Orthorhombic TaNb2WC4 from first principles

This crystal was built from TaNb2WN4 (Amm2; itself made from NbN by substitution) by replacing N by C.

How was it computed?
We optimised the atoms and lattice with plane-wave r2SCAN in VASP, keeping the symmetry. For comparison we relaxed it with the machine-learned potential PET-OMAD-S.

Computing times, on virtual CPUs of a shared Intel Xeon server
Method | k-points | One run
r2SCAN (VASP) | 12×7×7 | not given
r2SCAN (GPAW) | 12×7×7 | 7.4 min on 8 CPUs
rSCAN (VASP) | 12×7×7 | not given
PET-OMAD-S | n/a | under 1 s on 1 CPU
One run is the wall time to compute the 8-atom cell from scratch, at fixed geometry with those k-points, plus any analysis of its bands, orbitals and charges, which differs between methods.

The formation energy's elemental references include diamond-cubic C. The density of states is a broadened average over interpolated bands, and can be 20% or more from the value at the Fermi level itself.

Where are the atoms?
The crystal is orthorhombic (Amm2). Its primitive cell in extended XYZ format, in Å:
8
Lattice="0 0 -2.8599 -3.0145 5.2347 0 3.0145 5.2347 0" pbc="T T T"
C 1.469 4.327 0
C -1.469 4.327 0
C 0 6.991 0
C 0 1.805 0
Nb 1.494 6.117 -1.43
Nb -1.494 6.117 -1.43
Ta 0 8.707 -1.43
W 0 3.486 -1.43

What does the calculation predict?
Property | Method and value
Formation energy (eV/atom) | r2SCAN gives −0.235, PET-OMAD-S gives −0.266
Volume per atom (Å³) | r2SCAN gives 11.28, PET-OMAD-S gives 11.05
Bulk modulus (GPa) | PET-OMAD-S gives 287
Density of states within 0.4 eV of E_F (states/eV per atom) | r2SCAN gives 0.67

It has no band gap in r2SCAN.

What is known of its stability?
At 0 K, PET-OMAD-S finds no imaginary vibration in a supercell of 16 atoms.